Computed properties of SnGeInSb3Te8 (Pm)

SnGeInSb3Te8 was modelled from Ge2BiSb3Te8 (Pm; itself made from GeSb2Te4 by substitution) by replacing 50% of the Ge by Sn in an ordered pattern, then replacing Bi by In.

How was it computed?
The geometry is from r2SCAN (VASP, 500 eV cutoff) under symmetry constraints. Values from the machine-learned potential PET-OMat-S and PBEsol (VASP) follow a separate relaxation.

Computing times, on virtual CPUs of a shared server
Method | k-points | One run
r2SCAN (VASP) | 4×7×2 | not given
r2SCAN (GPAW) | 4×7×2 | 10 min on 8 CPUs
PBEsol (VASP) | 4×7×2 | not given
SCAN (VASP) | 4×7×2 | not given
HSE06 (VASP) | 2×4×1 | not given
PET-OMat-S | n/a | under 1 s on 1 CPU
One run is the wall time to compute the 14-atom cell from scratch, at fixed geometry with those k-points, plus any analysis of its bands, orbitals and charges, which differs between methods.

Where are the atoms?
The crystal is monoclinic (Pm). Its primitive cell in POSCAR format:
SnGeInSb3Te8
1.0
7.3466 0 -0.0039
0 4.233 0
-2.4497 0 14.3188
Sn Ge Sb Te In
1 1 3 8 1
Direct
0.0111 0 0.016
0.5093 0.5 0.0013
0.1152 0 0.4143
0.6612 0.5 0.4207
0.34 0.5 0.5582
0.4321 0 0.3135
0.5493 0 0.6746
0.3144 0 0.9009
0.7099 0 0.1409
0.9192 0.5 0.2776
0.0655 0.5 0.6781
0.7992 0.5 0.8959
0.2177 0.5 0.1397
0.8559 0 0.5682

In has 3 Sb at 3.17 and 3 Te at 2.93 to 2.94 Å; Sn has 6 Te at 3.00 to 3.09 Å; Ge has 6 Te at 2.82 to 3.18 Å.

What is known of its stability?
At 0 K, PET-OMat-S finds almost no stiffness against one strain.

What does the calculation predict?
Method | Formation energy (eV/atom) | Volume per atom (Å³)
r2SCAN | −0.065 | 31.80
PET-OMat-S | −0.062 | 31.69
PBEsol | −0.075 | 29.53

It has no band gap in r2SCAN.